Relaxed structures: WGe2

In WGe2, one Ge atom in 18 was replaced by Al or Ga. All runs used one cell of 27 atoms, in which the atoms and the lattice relaxed.

Al substituting for Ge in WGe2 (I4/mmm), 1 in 18, relaxed in PBE (VASP):
{"group": "I4mm", "cell": {"a": 10.025, "c": 8.285}, "sites": [["Al", "2a", 0, 0, 0.001], ["Ge", "2a", 0, 0, 0.3202], ["Ge", "8c", 0.1646, 0.1646, 0.8304], ["Ge", "8c", 0.1665, 0.1665, 0.5036], ["Ge", "8d", 0, 0.3323, 0.0045], ["Ge", "8d", 0, 0.3336, 0.3298], ["W", "2a", 0, 0, 0.6644], ["W", "8c", 0.1686, 0.1686, 0.1689], ["W", "8d", 0, 0.334, 0.6663]]}

Ga substituting for Ge in WGe2 (I4/mmm), 1 in 18, relaxed in PBE (VASP):
{"group": "I4mm", "cell": {"a": 10.028, "c": 8.291}, "sites": [["Ga", "2a", 0, 0, 0.0012], ["Ge", "2a", 0, 0, 0.3223], ["Ge", "8c", 0.1653, 0.1653, 0.8299], ["Ge", "8c", 0.1665, 0.1665, 0.5036], ["Ge", "8d", 0, 0.3322, 0.0048], ["Ge", "8d", 0, 0.3337, 0.3298], ["W", "2a", 0, 0, 0.6633], ["W", "8c", 0.1686, 0.1686, 0.1688], ["W", "8d", 0, 0.3339, 0.6665]]}
